Relaxed structures: TaWSi4

Films of TaWSi4 with (010) faces were cut to different thicknesses. Each has the bulk's composition, and bare surfaces. Indices refer to the conventional cell of the ordered crystal (Cmmm). On the tetragonal axes of the simpler crystal in which Ta and W aren't told apart, (010) is of the type {001}. The in-plane lattice was held at the bulk's, and all atoms relaxed.

The (010) surface of TaWSi4 (Cmmm), 16.0 Å film, relaxed in PBEsol (GPAW):
24
Lattice="4.5749 0 0 0 4.5738 0 0 0 27.6302" pbc="T T F"
Si 0 0 6.64
Si 2.287 2.287 6.632
Ta 0 2.287 7.731
W 2.287 0 7.956
Si 0 0 9.187
Si 2.287 2.287 9.183
Si 2.287 0 10.499
Si 0 2.287 10.487
Ta 0 0 11.82
W 2.287 2.287 11.818
Si 2.287 0 13.147
Si 0 2.287 13.141
Si 0 0 14.489
Si 2.287 2.287 14.483
W 2.287 0 15.813
Ta 0 2.287 15.81
Si 0 0 17.143
Si 2.287 2.287 17.131
Si 2.287 0 18.448
Si 0 2.287 18.443
W 2.287 2.287 19.675
Ta 0 0 19.9
Si 2.287 0 20.999
Si 0 2.287 20.99
